Crystal record: Li2InScO4 (P-3m1)

Li2InScO4 was modelled from Cu2InAlO4 (P-3m1; itself made from CuInO2 by substitution) by replacing Al by Sc, then replacing Cu by Li.

How was it computed?
The geometry is from PBEsol (VASP, 520 eV cutoff) under symmetry constraints. Single-point runs followed with G0W0@PBE (VASP). Values from the machine-learned potential MACE-MPA-0 follow a separate relaxation.

Computing times, on virtual CPUs of a shared server
Method | k-points | One run
PBEsol (VASP) | 9×9×2 | not given
SCAN (GPAW) | 9×9×2 | 4.3 min on 2 CPUs
G0W0@PBE (VASP) | 4×4×1 | not given
MACE-MPA-0 | n/a | under 1 s on 1 CPU
One run is the wall time to compute the 8-atom cell from scratch, at fixed geometry with those k-points, plus any analysis of its bands, orbitals and charges, which differs between methods.

A machine-learned potential finds that this structure, once disturbed, distorts and gains at least 105 meV per atom. The G0W0@PBE gap is rough, as its k-mesh is coarse.

Where are the atoms?
The crystal is trigonal (P-3m1). Its primitive cell in POSCAR format:
Li2InScO4
1.0
1.6165 -2.7999 0
1.6165 2.7999 0
0 0 11.4317
O Sc Li In
4 1 2 1
Direct
0.6667 0.3333 0.0909
0.3333 0.6667 0.5992
0.6667 0.3333 0.4008
0.3333 0.6667 0.9091
0 0 0
0.3333 0.6667 0.7541
0.6667 0.3333 0.2459
0 0 0.5

Sc has 6 O at 2.14 Å; In has 6 O at 2.18 Å.

What does the calculation predict?
Property | Method and value
Band gap (eV) | PBEsol gives 2.36, G0W0@PBE gives 3.85
Formation energy (eV/atom) | PBEsol gives −2.307, MACE-MPA-0 gives −2.354
Volume per atom (Å³) | PBEsol gives 12.94, MACE-MPA-0 gives 13.44
Harmonic-mean electron mass (m_e) | PBEsol gives 0.403
Mean electronic permittivity | PBEsol gives 3.74
Highest TO phonon at Γ (cm⁻¹) | PBEsol gives 911, MACE-MPA-0 gives 856

In PBEsol the gap is nearly direct; the valence edge is mainly O p; the conduction edge is mainly In s and O s.

What is known of its stability?
At 0 K, PBEsol finds it unstable, with imaginary vibration at the zone centre (down to 124i cm⁻¹).